Computed properties of Na2LiSc6Nb3N12 (Fmm2)

Na2LiSc6Nb3N12 was built from LiSc2NbN4 (Fmm2) by replacing 66.7% of the Li by Na in an ordered pattern.

HSE06: hybrid DFT (our DFT code), gave the structure
r2SCAN: meta-GGA DFT (our DFT code), relaxed for itself
MACE-MPA-0: machine-learned potential, relaxed for itself

Computing times, on virtual CPUs of a shared AMD EPYC server
Method | k-points | One run
HSE06 (our DFT code) | 4×4×4 | 91 s on 4 CPUs
r2SCAN (our DFT code) | 4×4×4 | 72 s on 1 CPU
MGGAC (VASP) | 4×4×4 | not given
r2SCAN+D3(BJ) (our DFT code) | 4×4×4 | 44 s on 1 CPU
sX-LDA (VASP) | 2×2×2 | not given
MACE-MPA-0 | n/a | under 1 s on 1 CPU
One run is the wall time to compute the 24-atom cell from scratch, at fixed geometry with those k-points, plus any analysis of its bands, orbitals and charges, which differs between methods.

The crystal is orthorhombic (Fmm2). Its primitive cell in extended XYZ format, in Å:
24
Lattice="3.1539 -4.5182 0 3.1539 4.5182 0 -3.1539 0 9.4824" pbc="T T T"
Na 3.154 0 9.459
Na 0 0 6.256
Li 3.154 0 3.161
N 3.154 -2.466 3.197
N 3.154 2.046 0.04
N 0 -2.485 6.343
N 3.154 2.466 3.197
N 3.154 -2.046 0.04
N 0 2.485 6.343
N 1.514 0 1.73
N 1.466 0 7.997
N 4.61 0 4.772
N 4.794 0 1.73
N -1.466 0 7.997
N 1.698 0 4.772
Sc 1.577 2.259 1.586
Sc 1.577 2.259 7.891
Sc 1.577 -2.259 4.707
Sc 1.577 2.259 4.707
Sc 1.577 -2.259 1.586
Sc 1.577 -2.259 7.891
Nb 0 0 2.941
Nb 0 0 9.255
Nb 3.154 0 6.036

Property | HSE06 | r2SCAN | MACE-MPA-0
Band gap (eV) | 1.93 | 1.24 | n/a
Formation energy (eV/atom) | −1.454 | −1.577 | −1.366
Volume per atom (Å³) | 11.26 | 11.34 | 11.49
Bulk modulus (GPa) | n/a | n/a | 161
Harmonic-mean hole mass (m_e) | 1.34 | n/a | n/a
Shear modulus (GPa) | n/a | n/a | 109

In HSE06 the gap is indirect.

At 0 K, PBEsol in our DFT code finds no imaginary vibration at the zone centre.